Relaxed structures: MgLa3Al

The outermost plane of La on both faces of a (001) film of MgLa3Al was replaced by Pr, Sm or Lu. The film has 20 atoms in its cell. They relaxed, at the in-plane lattice that an earlier step gave it.

A (001) film of MgLa3Al, about 11 Å thick ({110} on the underlying tetragonal axes), relaxed in PBEsol:
20
Lattice="5.447 0 0 -2.7235 9.7736 0 0 0 21.1628" pbc="T T F"
Mg 0 6.818 6.164
La 2.723 4.818 6.452
La 2.723 1.297 6.583
Al 0 2.945 6.639
La 2.723 8.526 6.794
La 0 4.951 9.108
La 0 8.56 9.153
La 0 1.119 9.304
Mg 2.723 3.076 9.299
Al 2.723 6.631 9.307
Al 0 3.142 11.856
Mg 0 6.698 11.864
La 2.723 8.655 11.858
La 2.723 1.213 12.009
La 2.723 4.822 12.055
La 0 1.248 14.368
Al 2.723 6.829 14.524
La 0 8.476 14.58
La 0 4.955 14.711
Mg 2.723 2.956 14.999

A (001) film of MgLa3Al, about 11 Å thick ({110} on the underlying tetragonal axes), with Sm for the outermost La, spin-polarized, relaxed in PBEsol:
20
Lattice="5.447 0 0 -2.7235 9.7736 0 0 0 21.8373" pbc="T T F"
Mg 0 6.842 6.595
Sm 2.723 4.828 6.75
Sm 2.723 1.256 6.881
Al 0 2.912 7.05
La 2.723 8.571 7.181
La 0 4.97 9.434
Mg 2.723 3.1 9.545
Al 2.723 6.619 9.623
La 0 8.564 9.58
La 0 1.167 9.675
Al 0 3.155 12.214
La 2.723 8.607 12.162
La 2.723 1.21 12.257
Mg 0 6.674 12.292
La 2.723 4.804 12.404
La 0 1.202 14.656
Al 2.723 6.862 14.787
Sm 0 8.518 14.957
Sm 0 4.945 15.087
Mg 2.723 2.932 15.242

A (001) film of MgLa3Al, about 11 Å thick ({110} on the underlying tetragonal axes), with Lu for the outermost La, relaxed in PBEsol:
20
Lattice="5.447 0 0 -2.7235 9.7736 0 0 0 21.8373" pbc="T T F"
Mg 0 6.547 6.433
Al 0 2.927 6.981
Lu 2.723 1.409 7.145
Lu 2.723 4.797 7.099
La 2.723 8.46 7.096
La 0 4.95 9.378
La 0 8.6 9.439
La 0 1.114 9.638
Mg 2.723 3.069 9.745
Al 2.723 6.63 9.67
Mg 0 6.704 12.092
Al 0 3.143 12.168
La 2.723 8.66 12.2
La 2.723 1.173 12.399
La 2.723 4.824 12.459
La 0 1.314 14.741
Lu 0 4.976 14.738
Lu 0 8.364 14.693
Al 2.723 6.846 14.856
Mg 2.723 3.227 15.404
